Relaxed structures: Ag2CdGeTe4

A uniaxial stress strained Ag2CdGeTe4 along [100]. Positive strain is tensile. Indices refer to the conventional cell of the ordered crystal (I-42m). The atoms and the rest of the lattice relaxed, so that the only stress is the imposed one.

Ag2CdGeTe4 (I-42m), relaxed in PBEsol (VASP):
{"group": "I-42m", "cell": {"a": 6.319, "c": 12.518}, "sites": [["Ag", "4d", 0, 0.5, 0.25], ["Cd", "2a", 0, 0, 0], ["Ge", "2b", 0, 0, 0.5], ["Te", "8i", 0.2351, 0.2351, 0.6265]]}

Ag2CdGeTe4 (I-42m), -1.5% uniaxial strain along [100], relaxed in r2SCAN (VASP):
{"group": "I222", "cell": {"a": 6.267, "b": 6.401, "c": 12.819}, "sites": [["Ag", "4j", 0, 0.5, 0.2511], ["Cd", "2a", 0, 0, 0], ["Ge", "2c", 0, 0, 0.5], ["Te", "8k", 0.2338, 0.2324, 0.6242]]}

Ag2CdGeTe4 (I-42m), -1.5% uniaxial strain along [100], relaxed in PBEsol (VASP):
{"group": "I222", "cell": {"a": 6.225, "b": 6.359, "c": 12.597}, "sites": [["Ag", "4j", 0, 0.5, 0.2514], ["Cd", "2a", 0, 0, 0], ["Ge", "2c", 0, 0, 0.5], ["Te", "8k", 0.2361, 0.2343, 0.6263]]}

Ag2CdGeTe4 (I-42m), -3% uniaxial strain along [100], relaxed in r2SCAN (VASP):
{"group": "I222", "cell": {"a": 6.171, "b": 6.441, "c": 12.901}, "sites": [["Ag", "4j", 0, 0.5, 0.2521], ["Cd", "2a", 0, 0, 0], ["Ge", "2c", 0, 0, 0.5], ["Te", "8k", 0.2346, 0.2321, 0.624]]}

Ag2CdGeTe4 (I-42m), -3% uniaxial strain along [100], relaxed in PBEsol (VASP):
{"group": "I222", "cell": {"a": 6.13, "b": 6.396, "c": 12.68}, "sites": [["Ag", "4j", 0, 0.5, 0.2526], ["Cd", "2a", 0, 0, 0], ["Ge", "2c", 0, 0, 0.5], ["Te", "8k", 0.2371, 0.2337, 0.6261]]}

Ag2CdGeTe4 (I-42m), -4.5% uniaxial strain along [100], relaxed in r2SCAN (VASP):
{"group": "I222", "cell": {"a": 6.076, "b": 6.483, "c": 12.983}, "sites": [["Ag", "4j", 0, 0.5, 0.2531], ["Cd", "2a", 0, 0, 0], ["Ge", "2c", 0, 0, 0.5], ["Te", "8k", 0.2354, 0.2317, 0.6238]]}

Ag2CdGeTe4 (I-42m), -4.5% uniaxial strain along [100], relaxed in PBEsol (VASP):
{"group": "I222", "cell": {"a": 6.035, "b": 6.434, "c": 12.764}, "sites": [["Ag", "4j", 0, 0.5, 0.2537], ["Cd", "2a", 0, 0, 0], ["Ge", "2c", 0, 0, 0.5], ["Te", "8k", 0.2379, 0.2331, 0.6259]]}

Ag2CdGeTe4 (I-42m), -4.5% uniaxial strain along [100], other dimensions held, relaxed in r2SCAN (VASP):
{"group": "I222", "cell": {"a": 6.076, "b": 6.362, "c": 12.738}, "sites": [["Ag", "4j", 0, 0.5, 0.2531], ["Cd", "2a", 0, 0, 0], ["Ge", "2c", 0, 0, 0.5], ["Te", "8k", 0.2359, 0.2321, 0.6243]]}

Ag2CdGeTe4 (I-42m), -4.5% uniaxial strain along [100], other dimensions held, relaxed in PBEsol (VASP):
{"group": "I222", "cell": {"a": 6.035, "b": 6.319, "c": 12.518}, "sites": [["Ag", "4j", 0, 0.5, 0.2541], ["Cd", "2a", 0, 0, 0], ["Ge", "2c", 0, 0, 0.5], ["Te", "8k", 0.2388, 0.2333, 0.6263]]}
